Relaxed structures: GdPd3

Biaxial strain was applied to GdPd3 in the (110) plane. Positive strain is tensile. The atoms and the rest of the lattice relaxed, so that the only stress is the imposed one.

GdPd3 (Pm-3m), -0.8% biaxial strain in the (110) plane, spin-polarized, relaxed in PBEsol (VASP):
{"group": "Cmmm", "cell": {"a": 5.716, "b": 5.805, "c": 4.042}, "sites": [["Gd", "2a", 0, 0, 0], ["Pd", "2b", 0, 0.5, 0], ["Pd", "4f", 0.25, 0.25, 0.5]]}

GdPd3 (Pm-3m), +0.8% biaxial strain in the (110) plane, spin-polarized, relaxed in PBEsol (VASP):
{"group": "Cmmm", "cell": {"a": 5.723, "b": 5.808, "c": 4.107}, "sites": [["Gd", "2a", 0, 0, 0], ["Pd", "2b", 0, 0.5, 0], ["Pd", "4f", 0.25, 0.25, 0.5]]}

GdPd3 (Pm-3m), +1.6% biaxial strain in the (110) plane, spin-polarized, relaxed in PBEsol (VASP):
{"group": "Cmmm", "cell": {"a": 5.688, "b": 5.854, "c": 4.14}, "sites": [["Gd", "2a", 0, 0, 0], ["Pd", "2b", 0, 0.5, 0], ["Pd", "4f", 0.25, 0.25, 0.5]]}

GdPd3 (Pm-3m), +1.6% biaxial strain in the (110) plane, other dimensions held, spin-polarized, relaxed in PBEsol (VASP):
{"group": "Cmmm", "cell": {"a": 5.762, "b": 5.854, "c": 4.14}, "sites": [["Gd", "2a", 0, 0, 0], ["Pd", "2b", 0, 0.5, 0], ["Pd", "4f", 0.25, 0.25, 0.5]]}
